Computed properties of Zr2Co3IrIn2 (P-4m2)

Zr2Co3IrIn2 was built from ZrIr2In (I4/mmm) by replacing 75% of the Ir by Co in an ordered pattern.

How was it computed?
The geometry is from r2SCAN (500 eV cutoff) under symmetry constraints. Values from PBEsol follow a separate relaxation.

Computing times, on virtual CPUs of a shared AMD EPYC server
Method | k-points | One run
r2SCAN | 8×8×6 | 2 min on 2 CPUs
PBEsol | 8×8×6 | 2.4 min on 1 CPU
PBEsol+DMFT (w2dynamics) | 8×8×6 | not given
One run is the wall time to compute the 8-atom cell from scratch, at fixed geometry with those k-points, plus any analysis of its bands, orbitals and charges, which differs between methods. DMFT's k-points and times are for primitive cells, which can have fewer atoms, and one run covers its bands and all the iterations of its loop.

r2SCAN tends to overstate a metal's moments. Bulk Zr2Co3IrIn2 was computed with parallel spins. At its relaxed geometry under PBEsol, the lower of two antiparallel starts ends within 15 meV per magnetic atom, so the true order is left open. That test may not hold for r2SCAN, which finds much larger moments.

Where are the atoms?
The crystal is tetragonal (P-4m2). Its primitive cell in JSON:
{"lattice_angstrom": [[2.2419, 2.2419, -3.1706], [2.2419, 2.2419, 3.1706], [4.4996, -4.4996, 0.0]], "species": ["Zr", "Zr", "In", "In", "Ir", "Co", "Co", "Co"], "fractional": [[0.0, 0.0, 0.0045], [0.5, 0.5, 0.4955], [0.5, 0.5, 0.0088], [0.0, 0.0, 0.4912], [0.0, 0.5, 0.75], [0.5, 0.0, 0.25], [0.0, 0.5, 0.25], [0.5, 0.0, 0.75]]}

What is known of its stability?
At 0 K, r2SCAN finds no imaginary vibration at the zone centre. Its r2SCAN energy of mixing from ZrIr2In and ZrCo2In in the I4/mmm structure is −23 meV/atom.

What does the calculation predict?
Property | r2SCAN | PBEsol
Formation energy (eV/atom) | −0.404 | −0.369
Spin moment per atom (μB) | 0.30 | 0.26
Volume per atom (Å³) | 15.99 | 15.45
Bulk modulus (GPa) | n/a | 176

It has no band gap in r2SCAN, and the states at the Fermi level are mainly Co d and Zr d. Dynamical mean-field theory (PBEsol+DMFT in w2dynamics; U = 7.3 eV and J = 0.88 eV on Co d) describes the paramagnet at 600 K. Such results depend on U and J. The paramagnet is a metal whose quasiparticles are damped, so its mass enhancement is rough. It has a mass enhancement of 2.3 and unscreened d moments of up to 0.8 μB.